Monoclinic RhCoRu2Ni2 from first principles

RhCoRu2Ni2 was modelled from IrCo3Ni2 (Amm2; itself made from Co by substitution) by replacing Ir by Rh, then replacing 66.7% of the Co by Ru in an ordered pattern.

Method
r2SCAN: meta-GGA DFT (our DFT code), gave the structure
HSE06: hybrid DFT (our DFT code), at the r2SCAN geometry

Computing times, on virtual CPUs of a shared AMD EPYC server
Method | k-points | One run
r2SCAN (our DFT code) | 8×8×5 | 5.3 min on 2 CPUs
r2SCAN (VASP) | 8×8×5 | not given
r2SCAN+rVV10 (our DFT code) | 8×8×5 | 2.8 min on 2 CPUs
HSE06 (our DFT code) | 8×8×5 | 11 min on 16 CPUs
HSEsol (our DFT code) | 8×8×5 | 4.6 min on 16 CPUs
One run is the wall time to compute the 12-atom cell from scratch, at fixed geometry with those k-points, plus any analysis of its bands, orbitals and charges, which differs between methods.

r2SCAN tends to overstate a metal's moments. HSE06 tends to make a metal's bands too wide and its moments too large, so a GGA is often nearer to measurement. The density of states is a broadened average over interpolated bands, and can be 20% or more from the value at the Fermi level itself. Bulk RhCoRu2Ni2 was computed with parallel spins. At its relaxed geometry under PBEsol, the lower of two antiparallel starts ends within 15 meV per magnetic atom, so the true order is left open. That test may not hold for r2SCAN, which finds much larger moments.

Properties
Property | Method and value
Formation energy (eV/atom) | r2SCAN gives 0.129
Spin moment per atom (μB) | r2SCAN gives 0.79, HSE06 gives 1.07
Volume per atom (Å³) | r2SCAN gives 12.31
Density of states within 0.4 eV of E_F (states/eV per atom) | r2SCAN gives 1.17, HSE06 gives 0.53

It has no band gap in r2SCAN, and the states at the Fermi level are mainly Ru d and Ni d. It has none in HSE06 or HSEsol either. PBEsol in our DFT code disagrees on the spin moment per atom, giving 0.33 μB. SOGGA in the program VASP disagrees on the spin moment per atom, giving 0.39 μB.

Stability
At 0 K, the machine-learned potential SevenNet-0 finds no imaginary vibration in a supercell of 48 atoms. In r2SCAN it is unstable against its elements.

Structure
The crystal is monoclinic (Cm). Its primitive cell in POSCAR format:
RhCoRu2Ni2
1.0
4.188 2.6208 -0.0018
-4.188 2.6208 -0.0018
0 -1.3149 6.7281
Ru Co Ni Rh
4 2 4 2
Direct
0.1969 0.6969 0.7851
0.6947 0.1947 0.7842
0.8564 0.3564 0.4343
0.533 0.033 0.1136
0.3527 0.8527 0.437
0.0352 0.5352 0.1149
0.2223 0.226 0.8965
0.726 0.7223 0.8965
0.0581 0.0537 0.2157
0.5537 0.5581 0.2157
0.886 0.8851 0.5532
0.3851 0.386 0.5532